Relaxed structures: SnGeO4

One point defect at a time was put into SnGeO4: Ge vacancy; Sn vacancy. The perfect cell has 24 atoms. Its lattice was held, and the atoms relaxed.

A neutral Ge vacancy in SnGeO4 (Pmn21), 24-atom cell, spin-polarized, relaxed in PBEsol (VASP):
23
Lattice="-3.0659 0 4.5747 3.0659 0 4.5747 0 9.2332 0" pbc="T T T"
O 0 7.178 1.138
O 0 2.73 1.453
Ge -1.531 3.559 2.298
Ge 1.531 3.559 2.298
O 0 9.005 3.159
O 0 4.297 3.272
O -1.559 2.203 3.592
O 1.559 2.203 3.592
O -1.252 6.463 3.631
O 1.252 6.463 3.631
Sn 0 1.276 4.532
Ge 0 5.575 4.71
O -1.517 0.327 5.487
O 1.517 0.327 5.487
O -1.435 4.888 5.637
O 1.435 4.888 5.637
O 0 7.078 5.872
O 0 2.661 6.037
Sn -1.549 7.971 6.824
Sn 1.549 7.971 6.824
O 0 4.397 7.732
O 0 8.873 7.801
Sn 0 1.237 9.145

A neutral Sn vacancy in SnGeO4 (Pmn21), 24-atom cell, spin-polarized, relaxed in PBEsol (VASP):
23
Lattice="-3.0659 0 4.5747 3.0659 0 4.5747 0 9.2332 0" pbc="T T T"
Ge -0.015 5.681 0.029
O -0.015 2.838 1.335
O -0.015 7.038 1.309
Ge 1.513 3.551 2.287
Sn -1.542 8.004 2.316
Sn 1.512 8.004 2.316
O -0.015 4.333 3.239
O -1.589 2.034 3.326
O 1.559 2.034 3.326
O -0.015 8.858 3.358
O -1.533 6.48 3.746
O 1.503 6.48 3.746
Ge -0.015 5.685 4.604
O -1.521 4.878 5.528
O 1.491 4.878 5.528
O -1.575 0.449 5.693
O 1.545 0.449 5.693
O -0.015 7.096 5.887
O -0.015 2.807 5.962
Ge 1.523 3.551 6.861
O -0.015 4.372 7.845
O -0.015 8.808 7.96
Sn -0.015 1.286 9.121
